Relaxed structures: ScIrCoAl

In ScIrCoAl, a fraction x of the Al atoms was replaced by In. Every composition used one cell of 12 atoms with 3 of these sites, and the atoms and the lattice relaxed.

ScIrCoAl (I-4m2), relaxed in r2SCAN (our DFT code):
{"group": "I-4m2", "cell": {"a": 4.304, "c": 6.082}, "sites": [["Al", "2b", 0, 0, 0.5], ["Co", "2c", 0, 0.5, 0.25], ["Ir", "2d", 0, 0.5, 0.75], ["Sc", "2a", 0, 0, 0]]}

ScIrCoAl (I-4m2), relaxed in PBEsol (our DFT code):
{"group": "I-4m2", "cell": {"a": 4.284, "c": 6.052}, "sites": [["Al", "2b", 0, 0, 0.5], ["Co", "2d", 0, 0.5, 0.75], ["Ir", "2c", 0, 0.5, 0.25], ["Sc", "2a", 0, 0, 0]]}

ScIrCoAl (started in I-4m2), relaxed in LDA (VASP):
{"group": "Imm2", "cell": {"a": 4.254, "b": 4.255, "c": 6.01}, "sites": [["Al", "2a", 0, 0, 0.5], ["Co", "2b", 0, 0.5, 0.75], ["Ir", "2b", 0, 0.5, 0.25], ["Sc", "2a", 0, 0, 0]]}

ScIrCoAl (I-4m2), relaxed in vdW-DF3-opt1 (Quantum ESPRESSO):
{"group": "I-4m2", "cell": {"a": 4.29, "c": 6.06}, "sites": [["Al", "2b", 0, 0, 0.5], ["Co", "2d", 0, 0.5, 0.75], ["Ir", "2c", 0, 0.5, 0.25], ["Sc", "2a", 0, 0, 0]]}

ScIrCoAl (I-4m2), relaxed in r2SCAN+rVV10 (our DFT code):
{"group": "I-4m2", "cell": {"a": 4.293, "c": 6.066}, "sites": [["Al", "2b", 0, 0, 0.5], ["Co", "2d", 0, 0.5, 0.75], ["Ir", "2c", 0, 0.5, 0.25], ["Sc", "2a", 0, 0, 0]]}

ScIrCoAl (started in I-4m2), relaxed in HSE06 (our DFT code):
{"group": "Imm2", "cell": {"a": 4.295, "b": 4.297, "c": 6.073}, "sites": [["Al", "2a", 0, 0, 0.5], ["Co", "2b", 0, 0.5, 0.75], ["Ir", "2b", 0, 0.5, 0.25], ["Sc", "2a", 0, 0, 0]]}

ScIrCoAl (started in I-4m2), relaxed in HSE12s (our DFT code):
{"group": "F-43m", "cell": {"a": 6.068}, "sites": [["Al", "4c", 0.25, 0.25, 0.25], ["Co", "4a", 0, 0, 0], ["Ir", "4b", 0, 0, 0.5], ["Sc", "4d", 0.25, 0.25, 0.75]]}

Sc3Ir3Co3Al2In (Imm2), relaxed in PBEsol (our DFT code):
{"group": "Imm2", "cell": {"a": 4.332, "b": 12.992, "c": 6.141}, "sites": [["Al", "4d", 0, 0.3317, 0.4998], ["Co", "2b", 0, 0.5, 0.7362], ["Co", "4d", 0, 0.1707, 0.7568], ["In", "2a", 0, 0, 0.5], ["Ir", "2b", 0, 0.5, 0.2673], ["Ir", "4d", 0, 0.172, 0.2419], ["Sc", "2a", 0, 0, 0.0036], ["Sc", "4d", 0, 0.3357, 0.998]]}

Sc3Ir3Co3Al2In (Imm2), relaxed in LDA (VASP):
{"group": "Imm2", "cell": {"a": 4.3, "b": 12.898, "c": 6.098}, "sites": [["Al", "4d", 0, 0.3317, 0.4997], ["Co", "2b", 0, 0.5, 0.7363], ["Co", "4d", 0, 0.1706, 0.7568], ["In", "2a", 0, 0, 0.5001], ["Ir", "2b", 0, 0.5, 0.2674], ["Ir", "4d", 0, 0.1721, 0.2418], ["Sc", "2a", 0, 0, 0.004], ["Sc", "4d", 0, 0.3359, 0.9978]]}

Sc3Ir3Co3Al2In (Imm2), relaxed in vdW-DF3-opt1 (Quantum ESPRESSO):
{"group": "Imm2", "cell": {"a": 4.337, "b": 13.008, "c": 6.15}, "sites": [["Al", "4d", 0, 0.3317, 0.4998], ["Co", "2b", 0, 0.5, 0.7362], ["Co", "4d", 0, 0.1707, 0.7568], ["In", "2a", 0, 0, 0.5], ["Ir", "2b", 0, 0.5, 0.2675], ["Ir", "4d", 0, 0.1721, 0.2418], ["Sc", "2a", 0, 0, 0.0038], ["Sc", "4d", 0, 0.3358, 0.9979]]}

Sc3Ir3Co3Al2In (Imm2), relaxed in r2SCAN+rVV10 (our DFT code):
{"group": "Imm2", "cell": {"a": 4.342, "b": 13.022, "c": 6.154}, "sites": [["Al", "4d", 0, 0.3319, 0.5003], ["Co", "2b", 0, 0.5, 0.2632], ["Co", "4d", 0, 0.1705, 0.2435], ["In", "2a", 0, 0, 0.5], ["Ir", "2b", 0, 0.5, 0.7332], ["Ir", "4d", 0, 0.1719, 0.7578], ["Sc", "2a", 0, 0, 0.9966], ["Sc", "4d", 0, 0.3354, 0.0018]]}

Sc3Ir3Co3Al2In (Imm2), relaxed in HSE06 (our DFT code):
{"group": "Imm2", "cell": {"a": 4.348, "b": 13.042, "c": 6.162}, "sites": [["Al", "4d", 0, 0.332, 0.4995], ["Co", "2b", 0, 0.5, 0.7371], ["Co", "4d", 0, 0.1704, 0.7564], ["In", "2a", 0, 0, 0.5002], ["Ir", "2b", 0, 0.5, 0.2661], ["Ir", "4d", 0, 0.1716, 0.2425], ["Sc", "2a", 0, 0, 0.0029], ["Sc", "4d", 0, 0.3351, 0.9984]]}

Sc3Ir3Co3Al2In (Imm2), relaxed in HSE12s (our DFT code):
{"group": "Imm2", "cell": {"a": 4.343, "b": 13.028, "c": 6.157}, "sites": [["Al", "4d", 0, 0.3321, 0.4995], ["Co", "2b", 0, 0.5, 0.7369], ["Co", "4d", 0, 0.1704, 0.7565], ["In", "2a", 0, 0, 0.5002], ["Ir", "2b", 0, 0.5, 0.2661], ["Ir", "4d", 0, 0.1716, 0.2425], ["Sc", "2a", 0, 0, 0.0027], ["Sc", "4d", 0, 0.3351, 0.9985]]}

Sc3Ir3Co3AlIn2 (Imm2), relaxed in PBEsol (our DFT code):
{"group": "Imm2", "cell": {"a": 4.38, "b": 13.144, "c": 6.217}, "sites": [["Al", "2a", 0, 0, 0.4999], ["Co", "2b", 0, 0.5, 0.2341], ["Co", "4d", 0, 0.1612, 0.2589], ["In", "4d", 0, 0.335, 0.5002], ["Ir", "2b", 0, 0.5, 0.7683], ["Ir", "4d", 0, 0.16, 0.7397], ["Sc", "2a", 0, 0, 0.0038], ["Sc", "4d", 0, 0.3305, 0.9981]]}

Sc3Ir3Co3AlIn2 (Imm2), relaxed in HSE12s (our DFT code):
{"group": "Imm2", "cell": {"a": 4.396, "b": 13.191, "c": 6.236}, "sites": [["Al", "2b", 0, 0.5, 0.4993], ["Co", "2a", 0, 0, 0.7653], ["Co", "4d", 0, 0.3385, 0.7415], ["In", "4d", 0, 0.1654, 0.4999], ["Ir", "2a", 0, 0, 0.2329], ["Ir", "4d", 0, 0.3396, 0.2598], ["Sc", "2b", 0, 0.5, 0.9973], ["Sc", "4d", 0, 0.1688, 0.0014]]}

ScIrCoIn (I-4m2), relaxed in r2SCAN (our DFT code):
{"group": "I-4m2", "cell": {"a": 4.464, "c": 6.309}, "sites": [["Co", "2d", 0, 0.5, 0.75], ["In", "2a", 0, 0, 0], ["Ir", "2c", 0, 0.5, 0.25], ["Sc", "2b", 0, 0, 0.5]]}

ScIrCoIn (started in I-4m2), relaxed in PBEsol (our DFT code):
{"group": "Imm2", "cell": {"a": 4.436, "b": 4.438, "c": 6.272}, "sites": [["Co", "2b", 0, 0.5, 0.7501], ["In", "2a", 0, 0, 0.5], ["Ir", "2b", 0, 0.5, 0.2499], ["Sc", "2a", 0, 0, 0]]}

ScIrCoIn (I-4m2), relaxed in r2SCAN+rVV10 (our DFT code):
{"group": "I-4m2", "cell": {"a": 4.449, "c": 6.287}, "sites": [["Co", "2c", 0, 0.5, 0.25], ["In", "2a", 0, 0, 0], ["Ir", "2d", 0, 0.5, 0.75], ["Sc", "2b", 0, 0, 0.5]]}

ScIrCoIn (I-4m2), relaxed in HSE06 (our DFT code):
{"group": "I-4m2", "cell": {"a": 4.459, "c": 6.301}, "sites": [["Co", "2d", 0, 0.5, 0.75], ["In", "2b", 0, 0, 0.5], ["Ir", "2c", 0, 0.5, 0.25], ["Sc", "2a", 0, 0, 0]]}

ScIrCoIn (I-4m2), relaxed in HSE12s (our DFT code):
{"group": "I-4m2", "cell": {"a": 4.455, "c": 6.297}, "sites": [["Co", "2c", 0, 0.5, 0.25], ["In", "2a", 0, 0, 0], ["Ir", "2d", 0, 0.5, 0.75], ["Sc", "2b", 0, 0, 0.5]]}
